MnNi2 (Immm)

MnNi2 was modelled from VNi2 (Immm) by replacing V by Mn.

Structure relaxed by PBEsol in the program VASP. Also run on that structure: LDA (GPAW). Relaxed separately: the machine-learned potential SevenNet-l3i5 and BEEF-vdW (VASP).

Computing times, on virtual CPUs of a shared Intel Xeon server
Method | k-points | One run
PBEsol (VASP) | 16×16×16 | not given
LDA (GPAW) | 16×16×16 | 11 min on 6 CPUs
BEEF-vdW (VASP) | 16×16×16 | not given
RPA@PBEsol (VASP) | n/a | not given
SevenNet-l3i5 | n/a | under 1 s on 1 CPU
One run is the wall time to compute the 3-atom cell from scratch, at fixed geometry with those k-points, plus any analysis of its bands, orbitals and charges, which differs between methods. The RPA's time for a cell covers about twenty starts of its program, on the primitive cell and several k-meshes, which count as one run.

The formation energy's elemental references include antiferromagnetic fcc Mn. The Fermi velocity is from interpolated bands, which at times puts it 10 to 20% too low. BEEF-vdW is a GGA with nonlocal correlation for dispersion forces, fitted with surface chemistry in mind. The density of states is a broadened average over interpolated bands, and can be 20% or more from the value at the Fermi level itself. Bulk MnNi2 was computed with parallel spins. At its relaxed geometry under PBEsol, the lower of two antiparallel starts ends about 160 meV per magnetic atom lower, so the moment, gap and stability given are not the ground state's.

The crystal is orthorhombic (Immm). Its primitive cell in extended XYZ format, in Å:
3
Lattice="-2.4587 0 0 0 3.4554 0 1.2294 -1.7277 -3.7085" pbc="T T T"
Mn 0 0 0
Ni -1.229 1.728 -1.232
Ni 0 0 -2.476

At 0 K, SevenNet-l3i5 finds no imaginary vibration in a supercell of 48 atoms. The RPA's numerical error is about 5 meV per atom in a crystal with a clear gap and 15 in one without (40 in a magnetic metal), or at times three times that, so it doesn't resolve smaller differences. Its formation energies count from magnetic elements whose own energies can be 0.1 to 0.2 eV per atom off. In RPA@PBEsol (VASP), at the PBEsol geometry and so with some strain energy, this crystal's formation energy from the elements is 0.020 eV/atom.

Formation energy (eV/atom): PBEsol gives −0.003, SevenNet-l3i5 gives −0.076
Spin moment per atom (μB): PBEsol gives 0.69, LDA gives 0.51, BEEF-vdW gives 1.43
Volume per atom (Å³): PBEsol gives 10.50, SevenNet-l3i5 gives 11.11
Bulk modulus (GPa): SevenNet-l3i5 gives 123
Density of states at E_F (states/eV per atom): PBEsol gives 1.67, LDA gives 1.66, BEEF-vdW gives 1.54
Mean Fermi velocity (10⁵ m/s): PBEsol gives 2.1, LDA gives 2.0, BEEF-vdW gives 1.9

It has no band gap in PBEsol, and the states at the Fermi level are mainly Ni d and Mn d. In GPAW, PBEsol gives a spin moment per atom of 0.63 μB. r2SCAN in the program VASP has no result, as it relaxes the crystal to another structure.